Crystal record: Tl2SnFCl5 (I4mm)

The starting structure is a calculated one from the Alexandria database (agm005167865).

Method
We optimised the atoms and lattice with plane-wave PBEsol in GPAW, keeping the symmetry. We then ran the hybrid HSE06 (VASP) on the result. For comparison we relaxed it with the machine-learned potential PET-MAD-S 1.6.

Computing times, on virtual CPUs of a shared Intel Xeon server
Method | k-points | One run
PBEsol (GPAW) | 5×5×5 | 2 min on 2 CPUs
r2SCAN (VASP) | 5×5×5 | not given
r2SCAN0 (VASP) | 3×3×3 | not given
HSE06 (VASP) | 3×3×3 | not given
PET-MAD-S 1.6 | n/a | under 1 s on 1 CPU
One run is the wall time to compute the 9-atom cell from scratch, at fixed geometry with those k-points, plus any analysis of its bands, orbitals and charges, which differs between methods.

A machine-learned potential finds that this structure, once disturbed, distorts and gains at least 12 meV per atom. Spin-orbit coupling is left out of the properties listed below, though the crystal holds Tl.

Properties
Property | Method and value
Band gap (eV) | PBEsol gives 2.55, HSE06 gives 3.71
Formation energy (eV/atom) | PBEsol gives −1.245, PET-MAD-S 1.6 gives −1.448
Volume per atom (Å³) | PBEsol gives 25.72, PET-MAD-S 1.6 gives 26.96
Harmonic-mean electron mass (m_e) | PBEsol gives 0.492
Harmonic-mean hole mass (m_e) | PBEsol gives 0.72

In PBEsol the gap is indirect; the valence edge is mainly Cl p and Tl s; the conduction edge is mainly Sn s and Cl p. r2SCAN0 typically makes a semiconductor's gap 0.7 eV too wide. The hybrid r2SCAN0 in the program VASP disagrees on the band gap, giving 4.88 eV.

Stability
At 0 K, PET-MAD-S 1.6 finds it unstable, with imaginary vibration at the zone centre (down to 38i cm⁻¹).

Structure
The crystal is tetragonal, I4mm (No. 107), with a = 6.994 Å, c = 9.465 Å. Its sites are F 2a (0, 0, 0.969); Cl 2a (0, 0, 0.505), 8c (0.253, 0.253, 0.261); Sn 2a (0, 0, 0.761); Tl 4b (0, 1/2, 0.005). Sn has 5 Cl at 2.42 to 2.44 and 1 F at 1.97 Å.